Relaxed structures: PtSeTe

Films of PtSeTe with (11-20) faces were cut to different thicknesses. Each has the bulk's composition, and bare surfaces. The in-plane lattice was held at the bulk's, and all atoms relaxed.

The (11-20) surface of PtSeTe (P3m1), 3.9 Å film, relaxed in PBEsol (VASP):
6
Lattice="4.9325 0 0 0 6.7796 0 0 0 14.9617" pbc="T T F"
Te 1.436 3.954 6.01
Se 3.402 0.565 7.29
Pt 0.095 2.26 7.482
Pt 0.095 5.65 7.48
Se 3.402 3.955 7.672
Te 1.436 0.564 8.952

The (11-20) surface of PtSeTe (P3m1), 7.8 Å film, relaxed in PBEsol (VASP):
12
Lattice="4.9325 0 0 0 6.7796 0 0 0 18.885" pbc="T T F"
Te 1.098 3.426 6.444
Se 3.824 1.089 6.561
Pt 4.852 5.686 6.754
Te 1.444 0.083 8.499
Pt 4.915 2.25 8.534
Se 3.597 4.415 8.527
Se 3.597 1.025 10.358
Te 1.444 3.473 10.386
Pt 4.915 5.64 10.351
Pt 4.852 2.296 12.131
Se 3.824 4.478 12.324
Te 1.098 0.036 12.441
